Trigonal Hg4OTe3 from first principles

Hg4OTe3 was derived from Zn4STe3 (P3m1; itself made from ZnTe by substitution) by replacing Zn by Hg, then replacing S by O.

How was it computed?
Structure relaxed by r2SCAN in our DFT code. Relaxed separately: PBEsol (our DFT code) and the machine-learned potential MACE-MPA-0.

Computing times, on virtual CPUs of a shared Intel Xeon server
Method | k-points | One run
r2SCAN (our DFT code) | 10×10×3 | 3.7 min on 1 CPU
PBEsol (our DFT code) | 10×10×3 | 2.1 min on 1 CPU
r2SCAN+D3(BJ) (our DFT code) | 10×10×3 | 2.5 min on 1 CPU
HSE06 (our DFT code) | 10×10×3 | 1.9 min on 12 CPUs
MACE-MPA-0 | n/a | under 1 s on 1 CPU
One run is the wall time to compute the 8-atom cell from scratch, at fixed geometry with those k-points, plus any analysis of its bands, orbitals and charges, which differs between methods.

A machine-learned potential finds that this structure, once disturbed, distorts and gains at least 95 meV per atom. The density of states is a broadened average over interpolated bands, and can be 20% or more from the value at the Fermi level itself.

What does the calculation predict?
Property | Method and value
Formation energy (eV/atom) | r2SCAN gives −0.071, PBEsol gives −0.045, MACE-MPA-0 gives −0.125
Volume per atom (Å³) | r2SCAN gives 30.77, PBEsol gives 29.97, MACE-MPA-0 gives 32.24
Density of states at E_F (states/eV per atom) | r2SCAN gives 0.12, PBEsol gives 0.15
Highest phonon at Γ (cm⁻¹) | r2SCAN gives 404, PBEsol gives 398, MACE-MPA-0 gives 431

It has no band gap in r2SCAN, and the states at the Fermi level are mainly Te p. It has none in HSE06 either. VdW-DF2 in the program VASP disagrees on the volume per atom, giving 35.47 Å³.

What is known of its stability?
At 0 K, r2SCAN finds it unstable, with imaginary vibration at the zone centre (down to 141i cm⁻¹).

Where are the atoms?
data_Hg4OTe3
_symmetry_space_group_name_H-M 'P3m1'
_symmetry_Int_Tables_number 156
_cell_length_a 4.452
_cell_length_b 4.452
_cell_length_c 14.34
_cell_angle_alpha 90
_cell_angle_beta 90
_cell_angle_gamma 120
loop_
_atom_site_label
_atom_site_fract_x
_atom_site_fract_y
_atom_site_fract_z
O1 0.3333 0.6667 0.4405
Hg1 0 0 0.0134
Hg2 0.3333 0.6667 0.2881
Hg3 0 0 0.4655
Hg4 0.3333 0.6667 0.738
Te1 0 0 0.2085
Te2 0 0 0.6613
Te3 0.3333 0.6667 0.9345